Crystal record: YVCo3C (P6/mmm)

The starting structure is that of YFeCo3B (P6/mmm), with Fe replaced by V, and B replaced by C.

Method
VASP relaxed the atoms and the lattice in PBE, with PBE PAW potentials (C, V_pv, Co, Y_sv), a 520 eV cutoff, Gaussian smearing of 0.1 eV and 6×6×4 k-points along the computed cell's own vectors. The spins are collinear and spin–orbit coupling is left out, so no moment has an orbital part. An atom's moment is the part within a sphere round it, so the atoms' moments needn't add up to the cell's.

Computing times, on virtual CPUs of a shared Intel Xeon server
Method | k-points | Work | Runs | Total CPU time
PBE (VASP) | 6×6×4 | 1 cell of 12 atoms, relaxed | 6 | 9.9 h
A total includes any relaxation, mostly from another method's geometry, and further runs for band edges, spin states, other properties or references, whose cells and meshes can differ.

The PBE formation energy is against the pure elements, each relaxed by the same method, and has no fitted corrections. In a test on known compounds, such values lay typically 0.05 eV per atom from measured enthalpies, and over 0.18 in one case of ten. It doesn't show whether the crystal is stable against other compounds.

Structure
The crystal is hexagonal (P6/mmm). Its 12-atom cell in POSCAR format:
YVCo3C
1.0
5.0754 0 0
-2.5377 4.3954 0
0 0 6.6495
C V Co Y
2 2 6 2
Direct
0.6667 0.3333 0.5
0.3333 0.6667 0.5
0.6667 0.3333 0
0.3333 0.6667 0
0.5 0.5 0.6988
0.5 0 0.6988
0 0.5 0.6988
0.5 0.5 0.3012
0.5 0 0.3012
0 0.5 0.3012
0 0 0
0 0 0.5

Spin moments in μB, in the same order of atoms:
PBE: 0.00 0.00 0.00 0.00 0.00 0.00 0.00 0.00 0.00 0.00 0.00 0.00

Results
Net spin moment of the 12-atom cell: PBE gives 0.00 μB
Formation energy: PBE gives −0.185 eV/atom
Volume: PBE gives 12.36 Å³ per atom

In PBE the state given has no atom with a moment of 0.1 μB or more, and no gap or one of under 0.1 eV. Its spins started with sizes of 2.5 μB on V and 2.5 μB on Co. The crystal was first relaxed from a start with parallel spins, and two other patterns of signs were then tried at that geometry. Both ended with much the same moments as the first. An order that wasn't tried may lie lower. The relaxation kept the symmetry of the atoms and their starting spins. Any distortions of under 0.02 Å were then averaged out.